Ru4CoNiIr6 (Cmmm)

This crystal was built from Ru4CoNiAl6 (Cmmm; itself made from RuAl by substitution) by replacing Al by Ir.

Method
Structure relaxed by PBEsol in a DFT program. Relaxed separately: the machine-learned potential PET-OMat-S.

Computing times, on virtual CPUs of a shared Intel Xeon (Granite Rapids) server
Method | k-points | One run
PBEsol | 8×8×5 | 80 s on 2 CPUs
r2SCAN | 8×8×5 | 2.6 min on 2 CPUs
PET-OMat-S | n/a | under 1 s on 1 CPU
One run is the wall time to compute the 12-atom cell from scratch, at fixed geometry with those k-points, plus any analysis of its bands, orbitals and charges, which differs between methods.

The cell's proportions changed by 37% as it relaxed. The density of states is a broadened average over interpolated bands, and can be 20% or more from the value at the Fermi level itself. The properties listed below are for a state with no moment on Co or Ni.

Structure
The crystal is orthorhombic (Cmmm). Its primitive cell in extended XYZ format, in Å:
12
Lattice="-1.8787 5.658 0 -1.8787 -5.658 0 0 0 7.4779" pbc="T T T"
Ir -1.879 -3.79 5.614
Ir -1.879 -3.79 1.864
Ir -1.879 3.79 5.614
Ir -1.879 3.79 1.864
Ir -1.879 0 5.63
Ir -1.879 0 1.848
Co 0 0 0
Ni 0 0 3.739
Ru -1.879 1.922 0
Ru -1.879 1.932 3.739
Ru -1.879 -1.922 0
Ru -1.879 -1.932 3.739

Properties
Formation energy (eV/atom): PBEsol gives 0.005, PET-OMat-S gives 0.006
Volume per atom (Å³): PBEsol gives 13.25, PET-OMat-S gives 13.71
Bulk modulus (GPa): PET-OMat-S gives 292
Density of states within 0.4 eV of E_F (states/eV per atom): PBEsol gives 1.02

It has no band gap in PBEsol, and the states at the Fermi level are mainly Ir d and Ru d.

Stability
At 0 K, PET-OMat-S finds no imaginary vibration in a supercell of 48 atoms.